Ta2TiW3Mo10 (Pmmm)

Ta2TiW3Mo10 was built from NbW2Mo5 (I4/mmm) by replacing Nb by Ta, then rearranging the Ta and W atoms into a pattern of space group P42/mmc, then replacing 25% of the W by Ti in an ordered pattern.

Structure relaxed by r2SCAN in our DFT code. Also run on that structure: the hybrid HSE06 (our DFT code). Relaxed separately: PBEsol (our DFT code) and the machine-learned potential MACE-MPA-0.

Computing times, on virtual CPUs of a shared AMD EPYC server
Method | k-points | One run
r2SCAN (our DFT code) | 5×5×5 | 98 s on 1 CPU
r2SCAN (VASP) | 5×5×5 | not given
PBEsol (our DFT code) | 5×5×5 | 61 s on 1 CPU
MS1 (VASP) | 5×5×5 | not given
HISS (our DFT code) | 5×5×5 | 2.1 min on 8 CPUs
HSE06 (our DFT code) | 5×5×5 | 75 s on 8 CPUs
MACE-MPA-0 | n/a | under 1 s on 1 CPU
One run is the wall time to compute the 16-atom cell from scratch, at fixed geometry with those k-points, plus any analysis of its bands, orbitals and charges, which differs between methods.

HSE06 tends to make a metal's bands too wide and its moments too large, so a GGA is often nearer to measurement. The density of states is a broadened average over interpolated bands, and can be 20% or more from the value at the Fermi level itself.

The crystal is orthorhombic (Pmmm). Its primitive cell in fractional coordinates:
a, b, c = 6.337, 6.338, 6.338 Å; α, β, γ = 90°, 90°, 90°
Ta 0 0 0
Ta 0 0 0.5
Ti 0.5 0.5 0.5
Mo 0.5 0 0
Mo 0 0.5 0.5
Mo 0.252 0.7481 0.7506
Mo 0.748 0.2519 0.2494
Mo 0.252 0.2519 0.7506
Mo 0.748 0.7481 0.2494
Mo 0.748 0.7481 0.7506
Mo 0.252 0.2519 0.2494
Mo 0.252 0.7481 0.2494
Mo 0.748 0.2519 0.7506
W 0.5 0.5 0
W 0 0.5 0
W 0.5 0 0.5

Property | r2SCAN | HSE06 | PBEsol | MACE-MPA-0
Formation energy (eV/atom) | −0.112 | n/a | −0.114 | −0.109
Volume per atom (Å³) | 15.91 | n/a | 15.61 | 16.12
Bulk modulus (GPa) | n/a | n/a | 268 | 302
Density of states within 0.4 eV of E_F (states/eV per atom) | 0.47 | 0.39 | 0.50 | n/a
Shear modulus (GPa) | n/a | n/a | 116 | 113
Debye temperature from elasticity (K) | n/a | n/a | 401 | 400

It has no band gap in r2SCAN, and the states at the Fermi level are mainly Mo d. It has none in HISS or HSE06 either.

At 0 K, PBEsol finds no imaginary vibration at the zone centre.